Ce2NiZn3 (Pmm2)

Ce2NiZn3 was modelled from La2NiZn3 (Pmm2) by replacing La by Gd, then replacing Gd by Ce.

The geometry is from PBEsol (VASP, 500 eV cutoff) under symmetry constraints. Single-point runs followed with r2SCAN (VASP). Values from the machine-learned potential PET-OMat-S follow a separate relaxation.

Computing times, on virtual CPUs of a shared Intel Xeon server
Method | k-points | One run
PBEsol (VASP) | 10×8×5 | 2.3 min on 16 CPUs
r2SCAN (VASP) | 10×8×5 | 10 min on 6 CPUs
PET-OMat-S | n/a | under 1 s on 1 CPU
One run is the wall time to compute the 6-atom cell from scratch, at fixed geometry with those k-points, plus any analysis of its bands, orbitals and charges, which differs between methods.

PBEsol: Without U the 4f levels lie too near the Fermi level. r2SCAN: Without U the 4f levels lie too near the Fermi level. The density of states is a broadened average over interpolated bands, and can be 20% or more from the value at the Fermi level itself. The spins were started parallel, and another order may lie lower.

Formation energy (eV/atom): PBEsol gives −0.262, PET-OMat-S gives −0.319
Spin moment per atom (μB): PBEsol gives 0.08, r2SCAN gives 0.26
Volume per atom (Å³): PBEsol gives 18.47, PET-OMat-S gives 19.83
Bulk modulus (GPa): PET-OMat-S gives 58
Density of states within 0.4 eV of E_F (states/eV per atom): PBEsol gives 2.34, r2SCAN gives 1.22

It has no band gap in PBEsol, and the states at the Fermi level are mainly Ce f.

At 0 K, PET-OMat-S finds it unstable, with imaginary vibration in a supercell of 48 atoms (down to 34i cm⁻¹).

The crystal is orthorhombic (Pmm2). Its primitive cell in JSON:
{"lattice_angstrom": [[0.0, 3.2378, 0.0], [4.4484, 0.0, 0.0], [0.0, 0.0, -7.6957]], "species": ["Ni", "Zn", "Zn", "Zn", "Ce", "Ce"], "fractional": [[0.5, 0.0, 0.3077], [0.5, 0.0, 0.6395], [0.5, 0.5, 0.1403], [0.5, 0.5, 0.805], [0.0, 0.0, 0.9953], [0.0, 0.5, 0.4581]]}